Relaxed structures: Ni4GeSi3

In Ni4GeSi3, every Ni atom was replaced by Co, Pd or Pt. Each began in the structure of Ni4GeSi3, and the atoms and the lattice relaxed within its symmetry.

Pd4GeSi3 (Pm), held on the lattice of Ni4GeSi3, relaxed in PBEsol (VASP):
{"group": "Pm", "cell": {"a": 5.193, "b": 3.337, "c": 5.609, "beta": 90.08}, "sites": [["Ge", "1b", 0.8344, 0.5, 0.4168], ["Pd", "1a", 0.0202, 0, 0.1766], ["Pd", "1a", 0.5092, 0, 0.3164], ["Pd", "1b", 0.4815, 0.5, 0.6859], ["Pd", "1b", 0.9856, 0.5, 0.8202], ["Si", "1a", 0.1675, 0, 0.5836], ["Si", "1a", 0.6666, 0, 0.92], ["Si", "1b", 0.3351, 0.5, 0.0805]]}
